Relaxed structures: Y3InO

In Y3InO, one O atom in 6 was replaced by S or Se. All runs used one cell of 30 atoms, in which the atoms and the lattice relaxed.

Y3InO (P63/mmc), relaxed in r2SCAN+D3(BJ)-ATM:
{"group": "P6_3/mmc", "cell": {"a": 6.778, "c": 5.544}, "sites": [["In", "2c", "1/3", "2/3", 0.25], ["O", "2a", 0, 0, 0], ["Y", "6h", 0.1664, 0.3329, 0.75]]}

S substituting for O in Y3InO (P63/mmc), 1 in 6, relaxed in r2SCAN:
{"group": "R-3", "cell": {"a": 11.871, "c": 16.994}, "sites": [["In", "18f", 0.0004, 0.3356, 0.2521], ["O", "3b", 0, 0, 0.5], ["O", "6c", 0, 0, 0.1738], ["O", "6c", 0, 0, 0.3365], ["S", "3a", 0, 0, 0], ["Y", "18f", 0.0024, 0.8367, 0.2536], ["Y", "18f", 0.0025, 0.8268, 0.9082], ["Y", "18f", 0.0035, 0.1673, 0.4178]]}

S substituting for O in Y3InO (P63/mmc), 1 in 6, relaxed in PBEsol:
{"group": "R-3", "cell": {"a": 11.731, "c": 16.786}, "sites": [["In", "18f", 0.0001, 0.6643, 0.7479], ["O", "3b", 0, 0, 0.5], ["O", "6c", 0, 0, 0.1734], ["O", "6c", 0, 0, 0.3364], ["S", "3a", 0, 0, 0], ["Y", "18f", 0.0021, 0.8365, 0.2535], ["Y", "18f", 0.0023, 0.827, 0.908], ["Y", "18f", 0.0035, 0.1672, 0.4178]]}

S substituting for O in Y3InO (P63/mmc), 1 in 6, relaxed in r2SCAN+D3(BJ)-ATM:
{"group": "R-3", "cell": {"a": 11.823, "c": 16.926}, "sites": [["In", "18f", 0.0003, 0.3356, 0.2521], ["O", "3b", 0, 0, 0.5], ["O", "6c", 0, 0, 0.1736], ["O", "6c", 0, 0, 0.3365], ["S", "3a", 0, 0, 0], ["Y", "18f", 0.0024, 0.8364, 0.2535], ["Y", "18f", 0.0024, 0.8265, 0.9082], ["Y", "18f", 0.0034, 0.1676, 0.4178]]}

S substituting for O in Y3InO (P63/mmc), 1 in 6, relaxed in HSE06:
{"group": "R-3", "cell": {"a": 11.882, "c": 16.958}, "sites": [["In", "18f", 0.0006, 0.3355, 0.2523], ["O", "3b", 0, 0, 0.5], ["O", "6c", 0, 0, 0.1738], ["O", "6c", 0, 0, 0.3365], ["S", "3a", 0, 0, 0], ["Y", "18f", 0.0025, 0.8273, 0.9085], ["Y", "18f", 0.0029, 0.8373, 0.2538], ["Y", "18f", 0.0036, 0.1672, 0.4179]]}

Se substituting for O in Y3InO (P63/mmc), 1 in 6, relaxed in r2SCAN:
{"group": "R-3", "cell": {"a": 11.902, "c": 17.115}, "sites": [["In", "18f", 0.0004, 0.3369, 0.2531], ["O", "3b", 0, 0, 0.5], ["O", "6c", 0, 0, 0.1761], ["O", "6c", 0, 0, 0.3376], ["Se", "3a", 0, 0, 0], ["Y", "18f", 0.0038, 0.1673, 0.4184], ["Y", "18f", 0.0052, 0.8386, 0.2549], ["Y", "18f", 0.0053, 0.8252, 0.9039]]}

Se substituting for O in Y3InO (P63/mmc), 1 in 6, relaxed in PBEsol:
{"group": "R-3", "cell": {"a": 11.761, "c": 16.902}, "sites": [["In", "18f", 0.0003, 0.6629, 0.7468], ["O", "3b", 0, 0, 0.5], ["O", "6c", 0, 0, 0.1756], ["O", "6c", 0, 0, 0.3375], ["Se", "3a", 0, 0, 0], ["Y", "18f", 0.0039, 0.1671, 0.4183], ["Y", "18f", 0.0047, 0.8383, 0.2547], ["Y", "18f", 0.0049, 0.8252, 0.9036]]}

Se substituting for O in Y3InO (P63/mmc), 1 in 6, relaxed in r2SCAN+D3(BJ)-ATM:
{"group": "R-3", "cell": {"a": 11.854, "c": 17.044}, "sites": [["In", "18f", 0.0002, 0.3369, 0.2531], ["O", "3b", 0, 0, 0.5], ["O", "6c", 0, 0, 0.1759], ["O", "6c", 0, 0, 0.3375], ["Se", "3a", 0, 0, 0], ["Y", "18f", 0.0036, 0.1675, 0.4183], ["Y", "18f", 0.0054, 0.8383, 0.2548], ["Y", "18f", 0.0054, 0.825, 0.904]]}

Se substituting for O in Y3InO (P63/mmc), 1 in 6, relaxed in HSE06:
{"group": "R-3", "cell": {"a": 11.912, "c": 17.087}, "sites": [["In", "18f", 0.0007, 0.3373, 0.2533], ["O", "3b", 0, 0, 0.5], ["O", "6c", 0, 0, 0.1764], ["O", "6c", 0, 0, 0.3377], ["Se", "3a", 0, 0, 0], ["Y", "18f", 0.0035, 0.1671, 0.4185], ["Y", "18f", 0.0069, 0.8266, 0.9037], ["Y", "18f", 0.0072, 0.84, 0.2553]]}
